Tetragonal Ta2CrB2 from first principles

The starting structure is Materials Project mp-1080757.

Method
VASP relaxed the atoms and the lattice in PBE, with PBE PAW potentials (B, Cr_pv, Ta_pv), a 520 eV cutoff, Gaussian smearing of 0.1 eV and 5×5×8 k-points along the computed cell's own vectors. The spins are collinear and spin–orbit coupling is left out, so no moment has an orbital part. An atom's moment is the part within a sphere round it, so the atoms' moments needn't add up to the cell's.

Computing times, on virtual CPUs of a shared server
Method | k-points | Work | Runs | Total CPU time
PBE (VASP) | 5×5×8 | 1 cell of 10 atoms, relaxed | 6 | 78 min
A total includes any relaxation, mostly from another method's geometry, and further runs for band edges, spin states, other properties or references, whose cells and meshes can differ.

The PBE formation energy is against the pure elements, each relaxed by the same method, and has no fitted corrections. In a test on known compounds, such values lay typically 0.05 eV per atom from measured enthalpies, and over 0.18 in one case of ten. It doesn't show whether the crystal is stable against other compounds.

Results
Property | Method and value
Net spin moment of the 10-atom cell | PBE gives 0.00 μB
Formation energy | PBE gives −0.705 eV/atom
Volume | PBE gives 11.43 Å³ per atom

In PBE the state given has no atom with a moment of 0.1 μB or more, and no gap or one of under 0.1 eV. Its spins started with sizes of 3 μB on Cr. The crystal was first relaxed from a start with parallel spins, and two other patterns of signs were then tried at that geometry. Both ended with much the same moments as the first. An order that wasn't tried may lie lower. The relaxation kept the symmetry of the atoms and their starting spins. Any distortions of under 0.02 Å were then averaged out.

Structure
The crystal is tetragonal (P4/mbm). Its 10-atom cell in extended XYZ format, in Å:
10
Lattice="5.9359 0 0 0 5.9359 0 0 0 3.243" pbc="T T T"
B 0.66 3.628 0
B 5.276 2.308 0
B 3.628 5.276 0
B 2.308 0.66 0
Cr 2.968 2.968 0
Cr 0 0 0
Ta 4.041 1.073 1.621
Ta 1.895 4.863 1.621
Ta 1.073 1.895 1.621
Ta 4.863 4.041 1.621

Spin moments in μB, in the same order of atoms:
PBE: 0.00 0.00 0.00 0.00 0.00 0.00 0.00 0.00 0.00 0.00

Experiment
The measured lattice constant a is 5.905 Å (quoted by Autes et al., 2019), while PBE gives 5.936 Å. The measured lattice constant c is 3.231 Å (quoted by Autes et al., 2019), while PBE gives 3.243 Å.